Relaxed structures: BaCoO2

One point defect at a time was put into BaCoO2: Co vacancy; H interstitial. The perfect cell has 36 atoms. Its lattice was held, and the atoms relaxed.

BaCoO2 (P3121), spin-polarized, relaxed in r2SCAN:
{"group": "P3_121", "cell": {"a": 5.854, "c": 6.748}, "sites": [["Ba", "3b", 0, 0.6535, "1/6"], ["Co", "3a", 0, 0.5885, "2/3"], ["O", "6c", 0.1288, 0.4307, 0.8719]]}

A neutral Co vacancy in BaCoO2 (P3121), 36-atom cell, spin-polarized, relaxed in r2SCAN:
35
Lattice="5.8544 0 6.7484 -2.9272 5.07 6.7484 -2.9272 -5.07 6.7484" pbc="T T T"
Ba 1.909 0.056 2.462
Co -1.267 -2.131 3.423
Ba -0.997 1.847 4.489
O -1.374 3.548 6.472
O 1.799 -1.826 6.588
Ba -0.885 -1.698 6.74
O -2.152 0.682 6.963
O 4.158 0.645 7.16
Co -1.282 2.148 7.858
O 0.451 2.028 8.685
O -2.401 -2.612 8.755
Ba 2.161 -0.075 8.833
Ba -3.822 0.044 8.984
O 0.475 -2.141 9.238
O -2.484 2.832 9.292
Co 1.744 2.869 10
Co -1.154 -1.928 10.147
O 0.973 4.31 10.763
O -2.2 -0.596 11.045
O 3.853 -0.594 10.986
Ba -0.992 1.746 11.217
O 1.674 1.411 11.333
Ba 1.703 -3.445 11.368
O -1.22 -3.323 11.403
O -4.269 1.549 11.577
Co 2.453 -0.026 12.317
Co -3.521 0.04 12.453
O 1.572 -1.42 13.27
Ba 1.696 3.305 13.354
Ba -1.077 -1.771 13.509
O -2.288 0.591 13.914
Co 1.839 -2.881 14.606
Co -1.228 1.952 14.702
O 0.419 2.152 15.602
O 0.488 -2.218 15.905

A neutral Co vacancy in BaCoO2 (P3121), 36-atom cell, spin-polarized, relaxed in PBEsol:
35
Lattice="5.695 0 6.7165 -2.8475 4.932 6.7165 -2.8475 -4.932 6.7165" pbc="T T T"
Ba 1.878 0.065 2.399
Co -1.183 -2.008 3.394
Ba -0.961 1.789 4.488
O -1.294 3.473 6.532
O 1.732 -1.713 6.608
Ba -0.878 -1.668 6.692
O -2.117 0.706 6.881
O 3.928 0.634 7.072
Co -1.196 2.013 7.822
O -2.313 -2.516 8.724
O 0.449 2.045 8.675
Ba 2.062 -0.09 8.813
Ba -3.716 0.045 8.944
O 0.472 -2.167 9.191
O -2.424 2.737 9.183
Co 1.722 2.853 9.972
Co -1.124 -1.823 10.081
O 0.865 4.185 10.785
O -2.135 -0.592 11.027
O 3.681 -0.616 10.972
Ba -0.986 1.757 11.213
O -1.2 -3.263 11.327
Ba 1.673 -3.338 11.302
O 1.641 1.4 11.274
O -4.105 1.497 11.44
Co 2.323 -0.013 12.273
Co -3.484 0.021 12.363
O 1.604 -1.424 13.236
Ba 1.671 3.202 13.32
Ba -1.023 -1.748 13.407
O -2.2 0.603 13.749
Co 1.796 -2.877 14.567
Co -1.171 1.836 14.632
O 0.415 2.122 15.544
O 0.498 -2.192 15.832

A neutral H interstitial in BaCoO2 (P3121), 36-atom cell, spin-polarized, relaxed in r2SCAN:
37
Lattice="5.8544 0 6.7484 -2.9272 5.07 6.7484 -2.9272 -5.07 6.7484" pbc="T T T"
Co -1.135 -2.034 3.382
Ba -0.999 1.702 4.449
Co 2.394 -0.023 5.592
O -1.008 3.381 6.44
O 1.573 -1.477 6.519
Ba -1.071 -1.8 6.781
O 3.629 0.658 7.01
O -2.208 0.652 7.064
Co 1.785 -2.878 7.916
Co -1.242 2.068 7.918
O -2.499 -2.828 8.783
O 0.438 2.149 8.822
Ba 2.013 0.031 9.033
O 0.436 -2.145 9.248
O -2.418 3.035 9.201
Co -1.261 -2.039 10.153
Co 1.669 2.962 10.154
O -2.329 -0.717 11.034
O 0.824 4.434 11.018
O 3.696 -0.726 11.069
Ba 1.946 -3.293 11.265
Ba -1.137 1.65 11.333
O -1.251 -3.583 11.415
O -3.959 1.542 11.36
O 1.61 1.52 11.553
Co -3.912 -0.076 12.268
Co 2.383 0.009 12.414
H -5.059 0.451 13.147
O 1.625 -1.552 13.236
Ba -1.142 -1.788 13.475
Ba 1.989 3.388 13.475
O -1.771 0.657 13.937
Co 1.68 -3.009 14.609
O 0.503 2.324 15.549
Ba 1.895 -0.041 15.743
Ba -3.74 0.074 15.674
O 0.425 -2.286 15.99

A neutral H interstitial in BaCoO2 (P3121), 36-atom cell, spin-polarized, relaxed in PBEsol:
37
Lattice="5.695 0 6.7165 -2.8475 4.932 6.7165 -2.8475 -4.932 6.7165" pbc="T T T"
Co -1.092 -1.909 3.363
Ba -0.998 1.674 4.447
Co 2.246 0.004 5.585
O 1.613 -1.46 6.537
O -0.988 3.308 6.467
Ba -1.024 -1.765 6.733
O -2.116 0.651 6.936
O 3.539 0.686 6.909
Co 1.72 -2.87 7.892
Co -1.163 1.957 7.861
O -2.429 -2.736 8.789
O 0.425 2.121 8.823
Ba -3.785 -0.011 8.949
Ba 1.975 0.035 8.973
O -2.38 2.792 9.118
O 0.419 -2.091 9.189
Co -1.191 -1.94 10.114
Co 1.697 2.961 10.106
O -2.284 -0.723 11.038
O 3.554 -0.737 11.048
O 0.73 4.269 10.988
Ba 1.895 -3.221 11.221
O -1.198 -3.459 11.349
O -3.869 1.508 11.32
Ba -1.071 1.644 11.251
O 1.633 1.488 11.424
Co -3.771 -0.061 12.237
Co 2.251 -0.008 12.327
H -4.935 0.476 13.103
O 1.606 -1.49 13.244
Ba -1.072 -1.724 13.434
Ba 1.91 3.269 13.411
O -1.917 0.666 13.784
Co 1.697 -2.996 14.55
O 0.491 2.248 15.485
Ba -3.701 0.025 15.626
O 0.41 -2.203 15.847
